Monoclinic Ca2MgS3 from first principles

This crystal was modelled from MgSe (F-43m) by replacing 66.7% of the Mg by Ca in an ordered pattern, then replacing Se by S.

Method
The geometry is from r2SCAN (our DFT code, 500 eV cutoff) under symmetry constraints. Single-point runs followed with the hybrid HSE06 (our DFT code). Values from PBEsol (our DFT code) follow a separate relaxation.

Computing times, on virtual CPUs of a shared Intel Xeon server
Method | k-points | One run
r2SCAN (our DFT code) | 4×4×4 | 3.5 min on 1 CPU
PBEsol (our DFT code) | 4×4×4 | 2.2 min on 1 CPU
r2SCAN-L (VASP) | 4×4×4 | not given
HSE06 (our DFT code) | 2×2×2 | 69 s on 1 CPU
HSEsol (our DFT code) | 2×2×2 | 70 s on 1 CPU
One run is the wall time to compute the 12-atom cell from scratch, at fixed geometry with those k-points, plus any analysis of its bands, orbitals and charges, which differs between methods.

The formation energy's elemental references include the S8 molecule.

Properties
Property | r2SCAN | HSE06 | PBEsol
Band gap (eV) | 4.04 | 4.51 | 3.43
Formation energy (eV/atom) | −1.977 | n/a | −1.724
Volume per atom (Å³) | 27.95 | n/a | 27.40
Mean static permittivity | 6.2 | n/a | 6.6
Harmonic-mean electron mass (m_e) | 0.347 | n/a | n/a

In r2SCAN the gap is indirect; the valence edge is mainly S p; the conduction edge is mainly Ca s and S s.

Stability
At 0 K, r2SCAN finds no imaginary vibration at the zone centre.

Structure
The crystal is monoclinic (Cc). Its primitive cell in extended XYZ format, in Å:
12
Lattice="3.0599 -6.147 2.9825 3.0871 3.0871 -5.9651 3.0429 3.0429 5.9213" pbc="T T T"
Mg 6.133 -3.008 -2.974
Mg 6.186 -0.018 -0.013
Ca 6.119 -3.082 2.952
Ca 2.982 0.066 2.963
Ca 3.157 -0.065 -2.98
Ca 6.112 -0.032 5.912
S 1.458 1.396 -1.445
S 7.638 -1.303 1.525
S 4.694 1.394 1.348
S 1.398 -1.439 1.37
S 4.848 -1.556 -1.436
S 4.442 -1.633 4.499

Ca has 4 S at 2.70 to 2.74 Å; Mg has 4 S at 2.46 to 2.49 Å.